Computed properties of CuAgCdSiSe2Te2 (P1)

CuAgCdSiSe2Te2 was modelled from Ag2CdGeSe2Te2 (C2) by replacing 50% of the Ag by Cu in an ordered pattern, then replacing Ge by Si.

r2SCAN: meta-GGA DFT (VASP), gave the structure
HSE06: hybrid DFT (VASP), at the r2SCAN geometry
PBEsol: plane-wave DFT (GPAW), relaxed for itself

Computing times, on virtual CPUs of a shared Intel Xeon server
Method | k-points | One run
r2SCAN (VASP) | 7×7×6 | not given
r2SCAN (GPAW) | 7×7×6 | 8.5 min on 8 CPUs
PBEsol (GPAW) | 7×7×6 | 3.2 min on 8 CPUs
HSE06 (VASP) | 4×4×4 | not given
One run is the wall time to compute the 8-atom cell from scratch, at fixed geometry with those k-points, plus any analysis of its bands, orbitals and charges, which differs between methods.

Spin-orbit coupling is left out of the properties listed below, though the crystal holds Te.

Property | Method and value
Band gap (eV) | r2SCAN gives 0.65, HSE06 gives 1.22, PBEsol gives 0.26
Formation energy (eV/atom) | r2SCAN gives −0.331, PBEsol gives −0.225
Volume per atom (Å³) | r2SCAN gives 26.70, PBEsol gives 25.95
Harmonic-mean electron mass (m_e) | r2SCAN gives 0.096
Harmonic-mean hole mass (m_e) | r2SCAN gives 0.26

In r2SCAN the gap is direct; the valence edge is mainly Cu d and Te p.

At 0 K, the machine-learned potential PET-MAD-S 1.6 finds no imaginary vibration in a supercell of 64 atoms.

{"space_group": "P1 (No. 1)", "abc_angstrom": [6.031, 6.062, 7.157], "angles": [114.41, 113.79, 90.03], "sites": [["Si", "1a", 0.4997, 0.9732, 0.0004], ["Se", "1a", 0.6212, 0.6659, 0.7599], ["Se", "1a", 0.4062, 0.8727, 0.242], ["Cu", "1a", 0.7245, 0.755, 0.5002], ["Ag", "1a", 0.2796, 0.2577, 0.4992], ["Cd", "1a", 0.0001, 0.5031, 0.9995], ["Te", "1a", 0.132, 0.0737, 0.7352], ["Te", "1a", 0.8367, 0.3616, 0.2635]]}